Sr4As2Te (Fd-3m)

The starting structure is a calculated one from the Alexandria database (agm006055438).

The geometry is from HSE06 (our DFT code, 420 eV cutoff) under symmetry constraints. Values from the machine-learned potential PET-OMAD-S, r2SCAN+D4 (our DFT code) and the hybrid HSE12 (our DFT code) follow a separate relaxation.

Computing times, on virtual CPUs of a shared AMD EPYC server
Method | k-points | One run
HSE06 (our DFT code) | 4×4×4 | 50 s on 8 CPUs
HSE06 (VASP) | 2×2×2 | not given
r2SCAN (our DFT code) | 4×4×4 | 45 s on 2 CPUs
GLLB-SC (GPAW) | 4×4×4 | not given
r2SCAN+D4 (our DFT code) | 4×4×4 | 30 s on 2 CPUs
TASK (GPAW) | 4×4×4 | not given
HSE12 (our DFT code) | 2×2×2 | 46 s on 2 CPUs
PET-OMAD-S | n/a | under 1 s on 1 CPU
One run is the wall time to compute the 14-atom cell from scratch, at fixed geometry with those k-points, plus any analysis of its bands, orbitals and charges, which differs between methods. Semilocal runs correct the energies, forces and stresses of HSE06 (VASP) and HSE12 (our DFT code) for a coarse k-mesh, and a single run's time leaves them out.

HSE12 is a refit of the screened hybrid HSE06, with more exact exchange.

Property | Method and value
Formation energy (eV/atom) | HSE06 gives −1.401, PET-OMAD-S gives −1.224, r2SCAN+D4 gives −1.467
Mean static permittivity | r2SCAN+D4 gives 8.5
Bulk modulus (GPa) | HSE12 gives 30
Mean electronic permittivity | r2SCAN+D4 gives 4.89
Shear modulus (GPa) | HSE12 gives 8

At 0 K, PBEsol in the program GPAW finds no imaginary vibration at the zone centre, though PET-OMAD-S finds almost no stiffness against one strain.

The crystal is cubic (Fd-3m). Its primitive cell in POSCAR format:
Sr4As2Te
1.0
-4.6884 4.6884 6.6305
4.6884 -4.6884 6.6305
4.6884 4.6884 -6.6305
As Sr Te
4 8 2
Direct
0.375 0.625 0.75
0.375 0.125 0.75
0.875 0.625 0.25
0.375 0.625 0.25
0.1756 0.3919 0.7838
0.5744 0.8581 0.7162
0.1419 0.8581 0.7162
0.6081 0.3919 0.7838
0.6081 0.3919 0.2162
0.1419 0.8581 0.2838
0.1419 0.4256 0.2838
0.6081 0.8244 0.2162
0 0 0
0.75 0.25 0.5

Sr has 3 As at 3.11 and 1 Te at 3.26 Å.